Relaxed structures: HgGeTe

In HgGeTe, every Hg atom was replaced by Zn or Cd. Each began in the structure of HgGeTe, and the atoms and the lattice relaxed within its symmetry.

HgGeTe (P3m1), relaxed in rVV10 (our DFT code):
{"group": "P3m1", "cell": {"a": 4.297, "c": 5.677}, "sites": [["Ge", "1b", "1/3", "2/3", 0.3227], ["Hg", "1a", 0, 0, 0.9956], ["Te", "1c", "2/3", "1/3", 0.5779]]}

HgGeTe (P3m1), relaxed in LDA (GPAW):
{"group": "P3m1", "cell": {"a": 3.997, "c": 5.339}, "sites": [["Ge", "1b", "1/3", "2/3", 0.3032], ["Hg", "1a", 0, 0, 0.99], ["Te", "1c", "2/3", "1/3", 0.603]]}

ZnGeTe (P3m1), relaxed in rVV10 (our DFT code):
{"group": "P3m1", "cell": {"a": 4.131, "c": 5.011}, "sites": [["Ge", "1b", "1/3", "2/3", 0.2817], ["Te", "1c", "2/3", "1/3", 0.6287], ["Zn", "1a", 0, 0, 0.9858]]}

ZnGeTe (P3m1), relaxed in LDA (GPAW):
{"group": "P3m1", "cell": {"a": 3.885, "c": 4.818}, "sites": [["Ge", "1b", "1/3", "2/3", 0.2656], ["Te", "1c", "2/3", "1/3", 0.6472], ["Zn", "1a", 0, 0, 0.9835]]}

CdGeTe (P3m1), relaxed in rVV10 (our DFT code):
{"group": "P3m1", "cell": {"a": 4.241, "c": 5.448}, "sites": [["Cd", "1a", 0, 0, 0.9842], ["Ge", "1b", "1/3", "2/3", 0.309], ["Te", "1c", "2/3", "1/3", 0.603]]}

CdGeTe (P3m1), relaxed in LDA (GPAW):
{"group": "P3m1", "cell": {"a": 3.963, "c": 5.262}, "sites": [["Cd", "1a", 0, 0, 0.9836], ["Ge", "1b", "1/3", "2/3", 0.2953], ["Te", "1c", "2/3", "1/3", 0.6173]]}

ZnGeTe (P3m1), held on the lattice of HgGeTe, relaxed in r2SCAN+rVV10 (our DFT code) (doubtful):
{"group": "P3m1", "cell": {"a": 4.136, "c": 5.478}, "sites": [["Ge", "1b", "1/3", "2/3", 0.2997], ["Te", "1c", "2/3", "1/3", 0.5976], ["Zn", "1a", 0, 0, 0.9989]]}

ZnGeTe (P3m1), held on the lattice of HgGeTe, relaxed in rVV10 (our DFT code):
{"group": "P3m1", "cell": {"a": 4.296, "c": 5.683}, "sites": [["Ge", "1b", "1/3", "2/3", 0.3121], ["Te", "1c", "2/3", "1/3", 0.5761], ["Zn", "1a", 0, 0, 0.008]]}

ZnGeTe (P3m1), held on the lattice of HgGeTe, relaxed in LDA (GPAW):
{"group": "P3m1", "cell": {"a": 3.998, "c": 5.338}, "sites": [["Ge", "1b", "1/3", "2/3", 0.2934], ["Te", "1c", "2/3", "1/3", 0.6195], ["Zn", "1a", 0, 0, 0.9833]]}
